Relaxed structures: SiGa

In SiGa, every Ga atom was replaced by Ti, Ge or In. Each began in the structure of SiGa, and the atoms and the lattice relaxed within its symmetry.

SiIn (I-4m2), unstable to distortion according to a learned potential, relaxed in PBEsol (VASP):
{"group": "I-4m2", "cell": {"a": 5.31, "c": 2.925}, "sites": [["In", "2a", 0, 0, 0], ["Si", "2c", 0, 0.5, 0.25]]}

SiTi (I-4m2), held on the lattice of SiGa, relaxed in PBEsol (VASP) (doubtful):
{"group": "I-4m2", "cell": {"a": 4.958, "c": 2.692}, "sites": [["Si", "2c", 0, 0.5, 0.25], ["Ti", "2a", 0, 0, 0]]}
